Computed properties of MoB2 (Pmmn)

This crystal was built from WB2 (Pmmn) by replacing W by Mo.

Method
The geometry is from r2SCAN (500 eV cutoff) under symmetry constraints. Values from the hybrid HSE06 follow a separate relaxation.

Computing times, on virtual CPUs of a shared AMD EPYC server
Method | k-points | One run
r2SCAN | 12×8×9 | 41 s on 1 CPU
r2SCAN+SOC | 12×8×9 | 82 s on 1 CPU
HSE06 | 10×7×7 | 60 s on 2 CPUs
PBEsol+DMFT (w2dynamics) | 14×10×10 | not given
One run is the wall time to compute the 6-atom cell from scratch, at fixed geometry with those k-points, plus any analysis of its bands, orbitals and charges, which differs between methods. DMFT's k-points and times are for primitive cells, which can have fewer atoms, and one run covers its bands and all the iterations of its loop.

The plasma energy is the unscreened one, from the bands' slopes on the Fermi surface, which was sampled on a fine grid of its own, and not on the k-mesh. It is not the plasmon's energy, which is shifted by transitions between bands. Among metals that have been measured, Drude fits to optical data mostly come within 10% of such values for simple and noble metals. They are up to about 40% lower for transition metals and their compounds, and lower still for strongly correlated ones. The mean over directions is a root mean square. The resistivity is only the part that phonons cause in a perfect, ordered crystal, by the Boltzmann equation with harmonic phonons and no thermal expansion. In tests, half of 74 compounds measured 1.1 to 2 times r2SCAN's value, or 1.2 to 2.1 times PBEsol's, in part from their defects. A quarter measured more, carbides often several times as much, and a few about a third less than was computed. The mean over directions is the inverse of the mean conductivity, and is near a polycrystal's value. HSE06 tends to make a metal's bands too wide and its moments too large, so a GGA is often nearer to measurement.

Structure
The crystal is orthorhombic (Pmmn). Its primitive cell in extended XYZ format, in Å:
6
Lattice="2.9219 0 0 0 4.6288 0 0 0 4.2212" pbc="T T T"
B 1.461 1.418 2.6
B 0 0.897 1.622
B 1.461 3.211 2.6
B 0 3.732 1.622
Mo 1.461 2.314 0.51
Mo 0 0 3.712

Properties
Property | Method and value
Formation energy (eV/atom) | r2SCAN gives −0.351, HSE06 gives −0.365
Volume per atom (Å³) | r2SCAN gives 9.52, HSE06 gives 9.36
Resistivity from phonons at 300 K (mean over directions), in μΩ cm | r2SCAN gives 13.4
Drude plasma energy (mean over directions), in eV | r2SCAN gives 4.05

It has no band gap in r2SCAN, and the states at the Fermi level are mainly Mo d and B p. It has none in HSE06 either. Dynamical mean-field theory (PBEsol+DMFT in w2dynamics; U = 3.2 eV and J = 0.53 eV on Mo d) describes the paramagnet at 600 K. Such results depend on U and J. The paramagnet is a Fermi liquid. It has a mass enhancement of 1.1 and no large unscreened d moment.

Experiment
A sample of this composition has been made, with a cell that fits R-3m (quoted by Quan et al., 2021).

Stability
At 0 K, r2SCAN finds no imaginary vibration in a supercell of 216 atoms.